Tetragonal HfCo2Ni2Al3 from first principles

This crystal was derived from HfCo4Ga3 (P4/mmm) by replacing 50% of the Co by Ni in an ordered pattern, then replacing Ga by Al.

Structure relaxed by r2SCAN in the program VASP. Relaxed separately: PBEsol (VASP) and the machine-learned potential MACE-MPA-0.

Computing times, on virtual CPUs of a shared AMD EPYC server
Method | k-points | One run
r2SCAN (VASP) | 8×8×6 | not given
r2SCAN (GPAW) | 8×8×6 | 3.4 min on 6 CPUs
PBEsol (VASP) | 8×8×6 | not given
TASK (VASP) | 8×8×6 | not given
MACE-MPA-0 | n/a | under 1 s on 1 CPU
One run is the wall time to compute the 8-atom cell from scratch, at fixed geometry with those k-points, plus any analysis of its bands, orbitals and charges, which differs between methods.

The properties listed below are for a state with no moment on Co or Ni. The density of states is a broadened average over interpolated bands, and can be 20% or more from the value at the Fermi level itself.

The crystal is tetragonal (P-4m2). Its primitive cell in extended XYZ format, in Å:
8
Lattice="0 -4.1262 0 4.1262 0 0 0 0 5.9092" pbc="T T T"
Ni 0 -2.063 1.581
Ni 2.063 0 4.328
Co 0 -2.063 4.367
Co 2.063 0 1.542
Al 0 0 2.955
Al 2.063 -2.063 0
Al 2.063 -2.063 2.955
Hf 0 0 0

Property | Method and value
Formation energy (eV/atom) | r2SCAN gives −0.535, PBEsol gives −0.583, MACE-MPA-0 gives −0.566
Volume per atom (Å³) | r2SCAN gives 12.58, PBEsol gives 12.52, MACE-MPA-0 gives 12.86
Bulk modulus (GPa) | MACE-MPA-0 gives 172
Density of states at E_F (states/eV per atom) | r2SCAN gives 0.73, PBEsol gives 0.74

It has no band gap in r2SCAN, and the states at the Fermi level are mainly Co d and Ni d.

At 0 K, MACE-MPA-0 finds no imaginary vibration in a supercell of 64 atoms.